Monoclinic HfZr2Nb2N5 from first principles

The starting structure is that of ZrN (Fm-3m), with 2/5 of the Zr replaced by Nb and 1/5 of the Zr replaced by Hf in one ordered arrangement.

How was it computed?
We optimised the atoms and lattice with plane-wave PBEsol in Quantum ESPRESSO, keeping the symmetry. For comparison we relaxed it with the machine-learned potential PET-MAD-S 1.6.

Computing times, on virtual CPUs of a shared server
Method | k-points | One run
PBEsol (Quantum ESPRESSO) | 11×11×11 | 4.4 min on 16 CPUs
PET-MAD-S 1.6 | n/a | under 1 s on 1 CPU
One run is the wall time to compute the 10-atom cell from scratch, at fixed geometry with those k-points, plus any analysis of its bands, orbitals and charges, which differs between methods.

The density of states is a broadened average over interpolated bands, and can be 20% or more from the value at the Fermi level itself.

What does the calculation predict?
Property | PBEsol | PET-MAD-S 1.6
Formation energy (eV/atom) | −1.677 | −1.651
Volume per atom (Å³) | 11.20 | 11.61
Bulk modulus (GPa) | n/a | 220
Density of states at E_F (states/eV per atom) | 0.32 | n/a

It has no band gap in PBEsol, and the states at the Fermi level are mainly Nb d and Zr d.

What is known of its stability?
At 0 K, PET-MAD-S 1.6 finds it unstable, with imaginary vibration in a supercell of 80 atoms (down to 83i cm⁻¹).

Where are the atoms?
The crystal is monoclinic (Cm). Its primitive cell in POSCAR format:
HfZr2Nb2N5
1.0
-3.156 0 0
1.578 5.2458 -0.0001
1.578 1.3813 -6.7678
N Zr Nb Hf
5 2 2 1
Direct
0.002 0.0073 0.9967
0.6012 0.7998 0.4025
0.1987 0.5914 0.806
0.7979 0.3997 0.196
0.4008 0.2023 0.5992
0.9941 0.4978 0.4904
0.7994 0.8987 0.7
0.1902 0.0836 0.2968
0.4113 0.7177 0.105
0.6045 0.3016 0.9073